Relaxed structures: Cr3Ir13

In Cr3Ir13, every Ir atom was replaced by Co, Rh or Pt. Each began in the structure of Cr3Ir13, and the atoms and the lattice relaxed within its symmetry.

Cr3Ir13 (Amm2), spin-polarized, relaxed in PBEsol (doubtful):
{"group": "Amm2", "cell": {"a": 7.575, "b": 7.565, "c": 7.591}, "sites": [["Cr", "2a", 0, 0, 0.0026], ["Cr", "4c", 0.254, 0, 0.7456], ["Ir", "2a", 0, 0, 0.5029], ["Ir", "2b", 0.5, 0, 0.5051], ["Ir", "2b", 0.5, 0, 0.9937], ["Ir", "4c", 0.2437, 0, 0.2442], ["Ir", "4d", 0, 0.2407, 0.7509], ["Ir", "4e", 0.5, 0.2492, 0.748], ["Ir", "8f", 0.2477, 0.2471, 0.9968]]}

Cr3Rh13 (Amm2), spin-polarized, relaxed in r2SCAN (doubtful):
{"group": "Amm2", "cell": {"a": 7.603, "b": 7.55, "c": 7.614}, "sites": [["Cr", "2a", 0, 0, 0.0088], ["Cr", "4c", 0.2574, 0, 0.7427], ["Rh", "2a", 0, 0, 0.4981], ["Rh", "2b", 0.5, 0, 0.5006], ["Rh", "2b", 0.5, 0, 0.9979], ["Rh", "4c", 0.2455, 0, 0.2463], ["Rh", "4d", 0, 0.2407, 0.7518], ["Rh", "4e", 0.5, 0.2491, 0.248], ["Rh", "8f", 0.2486, 0.2469, 0.9964]]}

Cr3Pt13 (Amm2), spin-polarized, not the ground state, relaxed in r2SCAN:
{"group": "Amm2", "cell": {"a": 7.888, "b": 7.761, "c": 7.838}, "sites": [["Cr", "2a", 0, 0, 0.013], ["Cr", "4c", 0.2569, 0, 0.741], ["Pt", "2a", 0, 0, 0.5011], ["Pt", "2b", 0.5, 0, 0.4976], ["Pt", "2b", 0.5, 0, 0.9933], ["Pt", "4c", 0.2449, 0, 0.2481], ["Pt", "4d", 0, 0.2356, 0.7543], ["Pt", "4e", 0.5, 0.2475, 0.7452], ["Pt", "8f", 0.2458, 0.2436, 0.9966]]}

Cr3Pt13 (Amm2), held on the lattice of Cr3Ir13, spin-polarized, relaxed in PBEsol:
{"group": "Amm2", "cell": {"a": 7.575, "b": 7.565, "c": 7.591}, "sites": [["Cr", "2a", 0, 0, 0.0094], ["Cr", "4c", 0.2545, 0, 0.7431], ["Pt", "2a", 0, 0, 0.5038], ["Pt", "2b", 0.5, 0, 0.5002], ["Pt", "2b", 0.5, 0, 0.9906], ["Pt", "4c", 0.2416, 0, 0.2465], ["Pt", "4d", 0, 0.2329, 0.7536], ["Pt", "4e", 0.5, 0.246, 0.7457], ["Pt", "8f", 0.2452, 0.2432, 0.9967]]}

Cr3Pt13 (Amm2), held on the lattice of Cr3Ir13, spin-polarized, relaxed in r2SCAN (doubtful):
{"group": "Amm2", "cell": {"a": 7.663, "b": 7.615, "c": 7.652}, "sites": [["Cr", "2a", 0, 0, 0.0107], ["Cr", "4c", 0.2556, 0, 0.7422], ["Pt", "2a", 0, 0, 0.5019], ["Pt", "2b", 0.5, 0, 0.4984], ["Pt", "2b", 0.5, 0, 0.9925], ["Pt", "4c", 0.2438, 0, 0.2476], ["Pt", "4d", 0, 0.2351, 0.7538], ["Pt", "4e", 0.5, 0.2473, 0.7454], ["Pt", "8f", 0.2458, 0.2436, 0.9967]]}
